Relaxed structures: Zr2Pt2Se7Te

In Zr2Pt2Se7Te, every Zr atom was replaced by Mo or Hf. Each began in the structure of Zr2Pt2Se7Te, and the atoms and the lattice relaxed within its symmetry.

Zr2Pt2Se7Te (P3m1), relaxed in r2SCAN+rVV10 (our DFT code):
{"group": "P3m1", "cell": {"a": 3.791, "c": 23.212}, "sites": [["Pt", "1a", 0, 0, 0.7565], ["Pt", "1a", 0, 0, 0.9942], ["Se", "1b", "1/3", "2/3", 0.0492], ["Se", "1b", "1/3", "2/3", 0.3083], ["Se", "1b", "1/3", "2/3", 0.5744], ["Se", "1c", "2/3", "1/3", 0.1729], ["Se", "1c", "2/3", "1/3", 0.4392], ["Se", "1c", "2/3", "1/3", 0.6993], ["Se", "1c", "2/3", "1/3", 0.9401], ["Te", "1b", "1/3", "2/3", 0.8181], ["Zr", "1a", 0, 0, 0.2409], ["Zr", "1a", 0, 0, 0.5067]]}

Zr2Pt2Se7Te (P3m1), relaxed in LDA (SIESTA):
{"group": "P3m1", "cell": {"a": 3.745, "c": 22.027}, "sites": [["Pt", "1a", 0, 0, 0.7553], ["Pt", "1a", 0, 0, 0.9942], ["Se", "1b", "1/3", "2/3", 0.0534], ["Se", "1b", "1/3", "2/3", 0.3117], ["Se", "1b", "1/3", "2/3", 0.579], ["Se", "1c", "2/3", "1/3", 0.1687], ["Se", "1c", "2/3", "1/3", 0.4361], ["Se", "1c", "2/3", "1/3", 0.6947], ["Se", "1c", "2/3", "1/3", 0.9364], ["Te", "1b", "1/3", "2/3", 0.8224], ["Zr", "1a", 0, 0, 0.2409], ["Zr", "1a", 0, 0, 0.5071]]}

Mo2Pt2Se7Te (P3m1), unstable to distortion according to a learned potential, relaxed in rVV10 (our DFT code):
{"group": "P3m1", "cell": {"a": 3.664, "c": 23.628}, "sites": [["Mo", "1a", 0, 0, 0.2492], ["Mo", "1a", 0, 0, 0.5], ["Pt", "1a", 0, 0, 0.0068], ["Pt", "1a", 0, 0, 0.7415], ["Se", "1b", "1/3", "2/3", 0.0661], ["Se", "1b", "1/3", "2/3", 0.3152], ["Se", "1b", "1/3", "2/3", 0.566], ["Se", "1c", "2/3", "1/3", 0.1833], ["Se", "1c", "2/3", "1/3", 0.434], ["Se", "1c", "2/3", "1/3", 0.6803], ["Se", "1c", "2/3", "1/3", 0.9471], ["Te", "1b", "1/3", "2/3", 0.8105]]}

Mo2Pt2Se7Te (P3m1), unstable to distortion according to a learned potential, relaxed in LDA (SIESTA):
{"group": "P3m1", "cell": {"a": 3.534, "c": 22.828}, "sites": [["Mo", "1a", 0, 0, 0.2495], ["Mo", "1a", 0, 0, 0.4998], ["Pt", "1a", 0, 0, 0.0081], ["Pt", "1a", 0, 0, 0.7391], ["Se", "1b", "1/3", "2/3", 0.07], ["Se", "1b", "1/3", "2/3", 0.3182], ["Se", "1b", "1/3", "2/3", 0.5687], ["Se", "1c", "2/3", "1/3", 0.1811], ["Se", "1c", "2/3", "1/3", 0.4314], ["Se", "1c", "2/3", "1/3", 0.6757], ["Se", "1c", "2/3", "1/3", 0.9456], ["Te", "1b", "1/3", "2/3", 0.8129]]}

Hf2Pt2Se7Te (P3m1), relaxed in rVV10 (our DFT code):
{"group": "P3m1", "cell": {"a": 3.841, "c": 23.228}, "sites": [["Hf", "1a", 0, 0, 0.2416], ["Hf", "1a", 0, 0, 0.5061], ["Pt", "1a", 0, 0, 0.7555], ["Pt", "1a", 0, 0, 0.995], ["Se", "1b", "1/3", "2/3", 0.0517], ["Se", "1b", "1/3", "2/3", 0.3089], ["Se", "1b", "1/3", "2/3", 0.5739], ["Se", "1c", "2/3", "1/3", 0.1736], ["Se", "1c", "2/3", "1/3", 0.4387], ["Se", "1c", "2/3", "1/3", 0.6968], ["Se", "1c", "2/3", "1/3", 0.939], ["Te", "1b", "1/3", "2/3", 0.8192]]}

Hf2Pt2Se7Te (P3m1), relaxed in LDA (SIESTA):
{"group": "P3m1", "cell": {"a": 3.726, "c": 22.133}, "sites": [["Hf", "1a", 0, 0, 0.2417], ["Hf", "1a", 0, 0, 0.5061], ["Pt", "1a", 0, 0, 0.7547], ["Pt", "1a", 0, 0, 0.9949], ["Se", "1b", "1/3", "2/3", 0.0543], ["Se", "1b", "1/3", "2/3", 0.3111], ["Se", "1b", "1/3", "2/3", 0.5763], ["Se", "1c", "2/3", "1/3", 0.1714], ["Se", "1c", "2/3", "1/3", 0.4367], ["Se", "1c", "2/3", "1/3", 0.694], ["Se", "1c", "2/3", "1/3", 0.9368], ["Te", "1b", "1/3", "2/3", 0.822]]}

Mo2Pt2Se7Te (P3m1), held on the lattice of Zr2Pt2Se7Te, spin-polarized, relaxed in r2SCAN+rVV10 (our DFT code):
{"group": "P3m1", "cell": {"a": 3.791, "c": 23.216}, "sites": [["Mo", "1a", 0, 0, 0.2503], ["Mo", "1a", 0, 0, 0.4988], ["Pt", "1a", 0, 0, 0.0118], ["Pt", "1a", 0, 0, 0.7371], ["Se", "1b", "1/3", "2/3", 0.0666], ["Se", "1b", "1/3", "2/3", 0.3119], ["Se", "1b", "1/3", "2/3", 0.5604], ["Se", "1c", "2/3", "1/3", 0.1888], ["Se", "1c", "2/3", "1/3", 0.4374], ["Se", "1c", "2/3", "1/3", 0.6803], ["Se", "1c", "2/3", "1/3", 0.9567], ["Te", "1b", "1/3", "2/3", 0.8001]]}

Mo2Pt2Se7Te (P3m1), held on the lattice of Zr2Pt2Se7Te, spin-polarized, relaxed in rVV10 (our DFT code):
{"group": "P3m1", "cell": {"a": 3.856, "c": 23.025}, "sites": [["Mo", "1a", 0, 0, 0.2476], ["Mo", "1a", 0, 0, 0.501], ["Pt", "1a", 0, 0, 0.0048], ["Pt", "1a", 0, 0, 0.7444], ["Se", "1b", "1/3", "2/3", 0.0619], ["Se", "1b", "1/3", "2/3", 0.3103], ["Se", "1b", "1/3", "2/3", 0.5641], ["Se", "1c", "2/3", "1/3", 0.1846], ["Se", "1c", "2/3", "1/3", 0.4384], ["Se", "1c", "2/3", "1/3", 0.6854], ["Se", "1c", "2/3", "1/3", 0.9479], ["Te", "1b", "1/3", "2/3", 0.8094]]}

Mo2Pt2Se7Te (P3m1), held on the lattice of Zr2Pt2Se7Te, spin-polarized, relaxed in LDA (SIESTA) (doubtful):
{"group": "P3m1", "cell": {"a": 3.744, "c": 22.028}, "sites": [["Mo", "1a", 0, 0, 0.2463], ["Mo", "1a", 0, 0, 0.5021], ["Pt", "1a", 0, 0, 0.0032], ["Pt", "1a", 0, 0, 0.7456], ["Se", "1b", "1/3", "2/3", 0.0626], ["Se", "1b", "1/3", "2/3", 0.3128], ["Se", "1b", "1/3", "2/3", 0.5688], ["Se", "1c", "2/3", "1/3", 0.1799], ["Se", "1c", "2/3", "1/3", 0.4358], ["Se", "1c", "2/3", "1/3", 0.6848], ["Se", "1c", "2/3", "1/3", 0.9443], ["Te", "1b", "1/3", "2/3", 0.8139]]}
